Trigonal RuCoPtSi6 from first principles

This crystal was built from RuCoNiSi6 (P3m1; itself made from NiSi2 by substitution) by replacing Ni by Pt.

Structure relaxed by PBE in our DFT code. Relaxed separately: the machine-learned potential PET-OMat-S.

Computing times, on virtual CPUs of a shared Intel Xeon (Granite Rapids) server
Method | k-points | One run
PBE (our DFT code) | 9×9×3 | 70 s on 1 CPU
r2SCAN (VASP) | 9×9×3 | not given
PET-OMat-S | n/a | under 1 s on 1 CPU
One run is the wall time to compute the 9-atom cell from scratch, at fixed geometry with those k-points, plus any analysis of its bands, orbitals and charges, which differs between methods.

A machine-learned potential finds that this structure, once disturbed, distorts and gains at least 7 meV per atom. The density of states is a broadened average over interpolated bands, and can be 20% or more from the value at the Fermi level itself. The properties listed below are for a state with no moment on Co.

Property | PBE | PET-OMat-S
Formation energy (eV/atom) | −0.395 | −0.402
Volume per atom (Å³) | 14.73 | 14.76
Bulk modulus (GPa) | n/a | 157
Density of states at E_F (states/eV per atom) | 0.36 | n/a

It has no band gap in PBE.

At 0 K, PET-OMat-S finds it unstable, with imaginary vibration in a supercell of 36 atoms (down to 79i cm⁻¹).

data_RuCoPtSi6
_symmetry_space_group_name_H-M 'P3m1'
_symmetry_Int_Tables_number 156
_cell_length_a 3.851
_cell_length_b 3.851
_cell_length_c 10.325
_cell_angle_alpha 90
_cell_angle_beta 90
_cell_angle_gamma 120
loop_
_atom_site_label
_atom_site_fract_x
_atom_site_fract_y
_atom_site_fract_z
Si1 0.6667 0.3333 0.1142
Si2 0 0 0.2619
Si3 0.3333 0.6667 0.4166
Si4 0.6667 0.3333 0.555
Si5 0 0 0.7543
Si6 0.3333 0.6667 0.897
Co1 0.6667 0.3333 0.3326
Pt1 0 0 0.0068
Ru1 0.3333 0.6667 0.6616